AgNiHfF7 (Cmcm)

The starting structure is that of TlCdZrF7 (Cmcm), with Cd replaced by Ni, Zr replaced by Hf, and Tl replaced by Ag.

Method
VASP relaxed the atoms and the lattice in PBE+U, with PBE PAW potentials (F, Ni_pv, Ag, Hf_pv), a 520 eV cutoff, Gaussian smearing of 0.05 eV, U = 6.2 eV on Ni d and 4×4×3 k-points along the computed cell's own vectors. r2SCAN was run once at that geometry, with no U, from the same starting spins. The spins are collinear and spin–orbit coupling is left out, so no moment has an orbital part. An atom's moment is the part within a sphere round it, so the atoms' moments needn't add up to the cell's. In a test, such moments on V to Ni lay typically 0.2 to 0.4 μB from measured ordered moments. In a test, a search of spin orders like the one below ended with antiparallel spins for three in four known antiferromagnets, and with parallel ones for seven in eight ferromagnets.

Computing times, on virtual CPUs of a shared Intel Xeon server
Method | k-points | Work | Runs | Total CPU time
PBE+U (VASP) | 4×4×3 | 1 cell of 20 atoms, relaxed | 4 | 83 min
r2SCAN (VASP) | 4×4×3 | 1 cell of 20 atoms, fixed geometry | 1 | 61 min
A total includes any relaxation, mostly from another method's geometry, and further runs for band edges, spin states, other properties or references, whose cells and meshes can differ.

A machine-learned potential finds that the relaxed structure, once disturbed, distorts and gains about 32 meV per atom or more. The PBE+U formation energy is against the pure elements, each relaxed by the same method but with no U on Ni. It includes the fitted corrections of Wang et al. (2021) that the Materials Project uses: −0.462 eV for each F and −2.541 eV for each Ni. In a test on known compounds, such values lay typically 0.05 eV per atom from measured enthalpies, and over 0.18 in one case of ten. It doesn't show whether the crystal is stable against other compounds.

Structure
The crystal is orthorhombic (Cmcm). Its 20-atom cell in extended XYZ format, in Å:
20
Lattice="3.2726 -5.4081 0 3.2726 5.4081 0 0 0 7.9342" pbc="T T T"
F 3.273 -3.291 3.982
F 4.546 -1.41 5.951
F 1.999 -1.41 5.951
F 1.999 1.41 1.984
F 3.273 -3.291 7.92
F 3.273 3.291 3.952
F 4.491 -1.698 1.984
F 2.054 -1.698 1.984
F 4.546 1.41 1.984
F 4.491 1.698 5.951
F 3.273 3.291 0.015
F 2.054 1.698 5.951
F 3.273 -5.384 5.951
F 3.273 5.384 1.984
Ni 3.273 -3.397 5.951
Ni 3.273 3.397 1.984
Ag 3.273 0 3.967
Ag 3.273 0 0
Hf 3.273 3.412 5.951
Hf 3.273 -3.412 1.984

Spin moments in μB, in the same order of atoms:
PBE+U: 0.02 0.00 0.00 0.00 0.02 0.02 0.02 0.02 0.00 0.02 0.02 0.02 0.02 0.02 1.86 1.86 0.00 0.00 0.02 0.02
r2SCAN: 0.03 0.01 0.01 0.01 0.03 0.03 0.03 0.03 0.01 0.03 0.03 0.03 0.03 0.03 1.79 1.79 0.00 0.00 0.02 0.02

Results
Net spin moment of the 20-atom cell: PBE+U gives 4.00 μB, r2SCAN gives 4.00 μB
Formation energy: PBE+U gives −3.002 eV/atom
Volume: PBE+U gives 14.04 Å³ per atom

In PBE+U the state given has parallel spins, and a gap at the computed k-points. Its spins started with sizes of 3 μB on Ni. The crystal was first relaxed from a start with parallel spins, and one other pattern of signs was then tried at that geometry. The first state is the one given. The other had antiparallel spins that cancel, and lay within 1 meV per atom of Ni of it, above or below. So small a difference leaves the true order open. The relaxation kept the symmetry of the atoms and their starting spins. Any distortions of under 0.02 Å were then averaged out.